Relaxed structures: C4H8N10O8

Hydrostatic pressure was applied to C4H8N10O8. The atoms and the lattice relaxed at each pressure.

C4H8N10O8 (P-1), relaxed in r2SCAN+D3(BJ):
{"group": "P-1", "cell": {"a": 5.763, "b": 7.298, "c": 8.182, "alpha": 65.12, "beta": 73.04, "gamma": 66.79}, "sites": [["C", "2i", 0.1224, 0.9186, 0.5121], ["C", "2i", 0.3615, 0.9256, 0.3986], ["H", "2i", 0.0312, 0.7667, 0.048], ["H", "2i", 0.0771, 0.5967, 0.2587], ["H", "2i", 0.218, 0.5139, 0.0804], ["H", "2i", 0.3197, 0.6803, 0.1115], ["N", "2i", 0.1485, 0.7412, 0.6532], ["N", "2i", 0.1621, 0.6391, 0.1259], ["N", "2i", 0.3159, 0.1389, 0.1119], ["N", "2i", 0.4322, 0.0831, 0.2487], ["N", "2i", 0.4646, 0.2521, 0.5201], ["O", "2i", 0.1882, 0.0357, 0.1084], ["O", "2i", 0.2317, 0.3257, 0.5455], ["O", "2i", 0.3337, 0.3054, 0.9787], ["O", "2i", 0.3982, 0.6273, 0.6422]]}

C4H8N10O8 (P-1), relaxed in rVV10:
{"group": "P-1", "cell": {"a": 5.776, "b": 7.348, "c": 8.251, "alpha": 100.76, "beta": 106.9, "gamma": 113.1}, "sites": [["C", "2i", 0.0399, 0.9179, 0.4877], ["C", "2i", 0.2865, 0.923, 0.6004], ["H", "2i", 0.0032, 0.6808, 0.889], ["H", "2i", 0.2003, 0.232, 0.0467], ["H", "2i", 0.2675, 0.486, 0.0807], ["H", "2i", 0.3243, 0.3994, 0.2578], ["N", "2i", 0.1135, 0.2585, 0.653], ["N", "2i", 0.197, 0.3595, 0.1255], ["N", "2i", 0.2877, 0.747, 0.5226], ["N", "2i", 0.4548, 0.1382, 0.8862], ["N", "2i", 0.4849, 0.919, 0.2509], ["O", "2i", 0.0174, 0.6235, 0.3543], ["O", "2i", 0.2218, 0.0358, 0.8915], ["O", "2i", 0.3588, 0.6934, 0.9813], ["O", "2i", 0.4496, 0.6743, 0.5471]]}

C4H8N10O8 (P-1), relaxed in r2SCAN+D4:
{"group": "P-1", "cell": {"a": 5.765, "b": 7.308, "c": 8.2, "alpha": 101.04, "beta": 106.99, "gamma": 113.23}, "sites": [["C", "2i", 0.0411, 0.9187, 0.4879], ["C", "2i", 0.287, 0.9258, 0.6013], ["H", "2i", 0, 0.6804, 0.8889], ["H", "2i", 0.2024, 0.2335, 0.0479], ["H", "2i", 0.2677, 0.4857, 0.0801], ["H", "2i", 0.3259, 0.4033, 0.2581], ["N", "2i", 0.1101, 0.2585, 0.6529], ["N", "2i", 0.1986, 0.3608, 0.1256], ["N", "2i", 0.2833, 0.7483, 0.5201], ["N", "2i", 0.4548, 0.1389, 0.8876], ["N", "2i", 0.4848, 0.9169, 0.249], ["O", "2i", 0.0257, 0.6278, 0.3581], ["O", "2i", 0.224, 0.0359, 0.891], ["O", "2i", 0.3607, 0.6946, 0.9793], ["O", "2i", 0.4427, 0.6747, 0.5456]]}

C4H8N10O8 (P-1), at 1 GPa, relaxed in r2SCAN+D3(BJ):
{"group": "P-1", "cell": {"a": 5.694, "b": 7.177, "c": 7.965, "alpha": 65.89, "beta": 73.34, "gamma": 67.59}, "sites": [["C", "2i", 0.1226, 0.9183, 0.512], ["C", "2i", 0.3637, 0.926, 0.3962], ["H", "2i", 0.043, 0.7671, 0.0468], ["H", "2i", 0.0814, 0.5907, 0.2598], ["H", "2i", 0.2203, 0.5113, 0.0742], ["H", "2i", 0.3326, 0.6709, 0.1142], ["N", "2i", 0.1475, 0.7397, 0.655], ["N", "2i", 0.1701, 0.6344, 0.1251], ["N", "2i", 0.3127, 0.1377, 0.1059], ["N", "2i", 0.4347, 0.0841, 0.2427], ["N", "2i", 0.4622, 0.2516, 0.5216], ["O", "2i", 0.1788, 0.0333, 0.1066], ["O", "2i", 0.2278, 0.3242, 0.5471], ["O", "2i", 0.3308, 0.3039, 0.9683], ["O", "2i", 0.3985, 0.6265, 0.643]]}

C4H8N10O8 (P-1), at 1 GPa, relaxed in rVV10:
{"group": "P-1", "cell": {"a": 5.707, "b": 7.235, "c": 8.024, "alpha": 66.25, "beta": 73.47, "gamma": 67.66}, "sites": [["C", "2i", 0.1222, 0.9177, 0.5121], ["C", "2i", 0.3654, 0.9239, 0.3968], ["H", "2i", 0.0452, 0.7686, 0.0457], ["H", "2i", 0.0782, 0.5941, 0.2593], ["H", "2i", 0.2197, 0.5114, 0.0747], ["H", "2i", 0.3358, 0.6692, 0.1157], ["N", "2i", 0.1441, 0.7401, 0.6544], ["N", "2i", 0.1705, 0.6352, 0.1254], ["N", "2i", 0.3127, 0.1374, 0.1073], ["N", "2i", 0.4364, 0.0823, 0.2445], ["N", "2i", 0.4573, 0.2524, 0.5244], ["O", "2i", 0.1762, 0.0335, 0.1062], ["O", "2i", 0.2213, 0.3237, 0.5487], ["O", "2i", 0.3303, 0.3056, 0.9704], ["O", "2i", 0.3944, 0.6227, 0.6461]]}

C4H8N10O8 (P-1), at 1 GPa, relaxed in r2SCAN+D4:
{"group": "P-1", "cell": {"a": 5.701, "b": 7.182, "c": 7.976, "alpha": 65.85, "beta": 73.34, "gamma": 67.54}, "sites": [["C", "2i", 0.1226, 0.9184, 0.512], ["C", "2i", 0.3632, 0.9262, 0.3962], ["H", "2i", 0.0414, 0.7666, 0.0482], ["H", "2i", 0.0829, 0.5888, 0.2601], ["H", "2i", 0.2208, 0.512, 0.0736], ["H", "2i", 0.3314, 0.6718, 0.114], ["N", "2i", 0.1476, 0.7399, 0.6547], ["N", "2i", 0.1699, 0.6343, 0.1253], ["N", "2i", 0.3127, 0.1378, 0.1062], ["N", "2i", 0.4344, 0.0842, 0.243], ["N", "2i", 0.4628, 0.2515, 0.5216], ["O", "2i", 0.1791, 0.0335, 0.1067], ["O", "2i", 0.2285, 0.3238, 0.5472], ["O", "2i", 0.3313, 0.3038, 0.9687], ["O", "2i", 0.3984, 0.6267, 0.6427]]}

C4H8N10O8 (P-1), at 2 GPa, relaxed in r2SCAN+D3(BJ):
{"group": "P-1", "cell": {"a": 5.653, "b": 7.075, "c": 7.769, "alpha": 66.61, "beta": 73.56, "gamma": 68.21}, "sites": [["C", "2i", 0.1228, 0.9185, 0.5113], ["C", "2i", 0.3645, 0.9284, 0.3929], ["H", "2i", 0.0495, 0.7648, 0.0519], ["H", "2i", 0.0937, 0.5742, 0.2623], ["H", "2i", 0.2256, 0.511, 0.0631], ["H", "2i", 0.3429, 0.6632, 0.1159], ["N", "2i", 0.1482, 0.7384, 0.6554], ["N", "2i", 0.1786, 0.6277, 0.1247], ["N", "2i", 0.3088, 0.1382, 0.0988], ["N", "2i", 0.4347, 0.0873, 0.2359], ["N", "2i", 0.4604, 0.249, 0.5251], ["O", "2i", 0.1698, 0.0332, 0.1032], ["O", "2i", 0.2251, 0.3189, 0.5513], ["O", "2i", 0.3289, 0.3028, 0.9563], ["O", "2i", 0.4003, 0.6267, 0.6417]]}

C4H8N10O8 (P-1), at 2 GPa, relaxed in rVV10:
{"group": "P-1", "cell": {"a": 5.669, "b": 7.128, "c": 7.836, "alpha": 66.99, "beta": 73.77, "gamma": 68.26}, "sites": [["C", "2i", 0.1224, 0.9177, 0.5116], ["C", "2i", 0.3659, 0.9253, 0.3942], ["H", "2i", 0.0499, 0.7658, 0.0509], ["H", "2i", 0.0895, 0.5796, 0.2627], ["H", "2i", 0.2252, 0.5099, 0.0663], ["H", "2i", 0.3439, 0.6636, 0.1175], ["N", "2i", 0.1447, 0.7389, 0.6555], ["N", "2i", 0.1778, 0.629, 0.1259], ["N", "2i", 0.3091, 0.1372, 0.1012], ["N", "2i", 0.4366, 0.0841, 0.2387], ["N", "2i", 0.4559, 0.2507, 0.5264], ["O", "2i", 0.1675, 0.033, 0.1034], ["O", "2i", 0.2194, 0.3201, 0.5512], ["O", "2i", 0.3289, 0.3039, 0.9597], ["O", "2i", 0.3959, 0.6226, 0.646]]}

C4H8N10O8 (P-1), at 2 GPa, relaxed in r2SCAN+D4:
{"group": "P-1", "cell": {"a": 5.656, "b": 7.079, "c": 7.779, "alpha": 66.56, "beta": 73.56, "gamma": 68.17}, "sites": [["C", "2i", 0.1229, 0.9185, 0.5113], ["C", "2i", 0.3641, 0.9285, 0.393], ["H", "2i", 0.0488, 0.7647, 0.0527], ["H", "2i", 0.0938, 0.5744, 0.2625], ["H", "2i", 0.2253, 0.5113, 0.0637], ["H", "2i", 0.3423, 0.6637, 0.1161], ["N", "2i", 0.1483, 0.7384, 0.6551], ["N", "2i", 0.1783, 0.6279, 0.1251], ["N", "2i", 0.3088, 0.1383, 0.0993], ["N", "2i", 0.4344, 0.0874, 0.2364], ["N", "2i", 0.4607, 0.249, 0.5249], ["O", "2i", 0.1702, 0.0333, 0.1036], ["O", "2i", 0.2255, 0.319, 0.5511], ["O", "2i", 0.3289, 0.3029, 0.957], ["O", "2i", 0.4002, 0.6267, 0.6414]]}

C4H8N10O8 (P-1), at 3 GPa, relaxed in r2SCAN+D3(BJ):
{"group": "P-1", "cell": {"a": 5.606, "b": 7.002, "c": 7.656, "alpha": 67.09, "beta": 73.68, "gamma": 68.6}, "sites": [["C", "2i", 0.1232, 0.9181, 0.5113], ["C", "2i", 0.3667, 0.9281, 0.3918], ["H", "2i", 0.0585, 0.7661, 0.0467], ["H", "2i", 0.0908, 0.5788, 0.2612], ["H", "2i", 0.2256, 0.5079, 0.0625], ["H", "2i", 0.3503, 0.6585, 0.1161], ["N", "2i", 0.1478, 0.7373, 0.6562], ["N", "2i", 0.1823, 0.6268, 0.1231], ["N", "2i", 0.3073, 0.137, 0.0963], ["N", "2i", 0.4375, 0.0871, 0.2327], ["N", "2i", 0.4576, 0.2495, 0.5255], ["O", "2i", 0.1643, 0.0315, 0.1039], ["O", "2i", 0.2211, 0.3188, 0.5512], ["O", "2i", 0.3272, 0.3013, 0.9513], ["O", "2i", 0.4012, 0.6254, 0.642]]}

C4H8N10O8 (P-1), at 3 GPa, relaxed in rVV10:
{"group": "P-1", "cell": {"a": 5.621, "b": 7.063, "c": 7.719, "alpha": 67.43, "beta": 73.75, "gamma": 68.65}, "sites": [["C", "2i", 0.1228, 0.9175, 0.5113], ["C", "2i", 0.3685, 0.9258, 0.3925], ["H", "2i", 0.0608, 0.7671, 0.0446], ["H", "2i", 0.087, 0.5851, 0.2609], ["H", "2i", 0.2242, 0.5069, 0.0652], ["H", "2i", 0.3532, 0.6574, 0.1163], ["N", "2i", 0.1444, 0.7379, 0.6559], ["N", "2i", 0.1823, 0.628, 0.1234], ["N", "2i", 0.3071, 0.136, 0.0983], ["N", "2i", 0.4395, 0.0844, 0.2346], ["N", "2i", 0.453, 0.25, 0.5276], ["O", "2i", 0.1607, 0.0313, 0.1048], ["O", "2i", 0.2149, 0.3183, 0.5522], ["O", "2i", 0.3262, 0.3022, 0.9539], ["O", "2i", 0.3971, 0.6222, 0.6455]]}

C4H8N10O8 (P-1), at 3 GPa, relaxed in r2SCAN+D4:
{"group": "P-1", "cell": {"a": 5.608, "b": 7.007, "c": 7.665, "alpha": 67.0, "beta": 73.63, "gamma": 68.59}, "sites": [["C", "2i", 0.1232, 0.9182, 0.5112], ["C", "2i", 0.3662, 0.9286, 0.3917], ["H", "2i", 0.0577, 0.7657, 0.048], ["H", "2i", 0.0916, 0.5767, 0.2613], ["H", "2i", 0.2256, 0.5087, 0.0617], ["H", "2i", 0.3495, 0.6585, 0.1164], ["N", "2i", 0.1477, 0.7373, 0.6559], ["N", "2i", 0.1821, 0.6264, 0.1233], ["N", "2i", 0.3071, 0.1373, 0.0965], ["N", "2i", 0.4369, 0.0877, 0.2328], ["N", "2i", 0.4582, 0.249, 0.5258], ["O", "2i", 0.1645, 0.0317, 0.104], ["O", "2i", 0.2216, 0.3181, 0.5518], ["O", "2i", 0.3274, 0.3015, 0.9514], ["O", "2i", 0.401, 0.6258, 0.6416]]}
